Relaxed structures: B5NP4

A uniaxial stress strained B5NP4 along [010]. Positive strain is tensile. Indices refer to the conventional cell of the ordered crystal (Cm). On the cubic axes of the simpler crystal in which N and P aren't told apart, [010] is of the type <110>. The atoms and the rest of the lattice relaxed, so that the only stress is the imposed one.

B5NP4 (Cm), -1% uniaxial strain along [010], relaxed in PBEsol (VASP):
{"group": "Cm", "cell": {"a": 10.205, "b": 3.055, "c": 7.551, "beta": 119.44}, "sites": [["B", "2a", 0.1048, 0.5, 0.438], ["B", "2a", 0.18, 0, 0.7649], ["B", "2a", 0.2946, 0.5, 0.1931], ["B", "2a", 0.4288, 0, 0.6054], ["B", "2a", 0.4951, 0.5, 0.0047], ["N", "2a", 0.0984, 0.5, 0.645], ["P", "2a", 0.0035, 0, 0.2665], ["P", "2a", 0.1924, 0, 0.0339], ["P", "2a", 0.3074, 0.5, 0.4574], ["P", "2a", 0.3951, 0, 0.8412]]}

B5NP4 (Cm), -2% uniaxial strain along [010], relaxed in PBEsol (VASP):
{"group": "Cm", "cell": {"a": 10.21, "b": 3.024, "c": 7.558, "beta": 119.34}, "sites": [["B", "2a", 0.0046, 0, 0.9948], ["B", "2a", 0.0711, 0.5, 0.3943], ["B", "2a", 0.2051, 0, 0.8064], ["B", "2a", 0.3202, 0.5, 0.2354], ["B", "2a", 0.3951, 0, 0.5618], ["N", "2a", 0.4015, 0, 0.355], ["P", "2a", 0.1051, 0.5, 0.1591], ["P", "2a", 0.1929, 0, 0.5429], ["P", "2a", 0.3078, 0.5, 0.9664], ["P", "2a", 0.4967, 0.5, 0.7338]]}

B5NP4 (Cm), -3% uniaxial strain along [010], relaxed in PBEsol (VASP):
{"group": "Cm", "cell": {"a": 10.215, "b": 2.993, "c": 7.564, "beta": 119.24}, "sites": [["B", "2a", 0.0042, 0, 0.9944], ["B", "2a", 0.0709, 0.5, 0.394], ["B", "2a", 0.2048, 0, 0.8059], ["B", "2a", 0.3204, 0.5, 0.2357], ["B", "2a", 0.3949, 0, 0.5616], ["N", "2a", 0.4015, 0, 0.355], ["P", "2a", 0.1053, 0.5, 0.1594], ["P", "2a", 0.1931, 0, 0.5432], ["P", "2a", 0.3079, 0.5, 0.9667], ["P", "2a", 0.4968, 0.5, 0.7341]]}

B5NP4 (Cm), -3% uniaxial strain along [010], other dimensions held, relaxed in PBEsol (VASP):
{"group": "Cm", "cell": {"a": 10.2, "b": 2.993, "c": 7.544, "beta": 119.55}, "sites": [["B", "2a", 0.0043, 0, 0.9943], ["B", "2a", 0.0709, 0.5, 0.3939], ["B", "2a", 0.2048, 0, 0.8061], ["B", "2a", 0.3205, 0.5, 0.2358], ["B", "2a", 0.3947, 0, 0.5614], ["N", "2a", 0.4014, 0, 0.3548], ["P", "2a", 0.1055, 0.5, 0.1595], ["P", "2a", 0.1931, 0, 0.5432], ["P", "2a", 0.308, 0.5, 0.9669], ["P", "2a", 0.4968, 0.5, 0.7341]]}
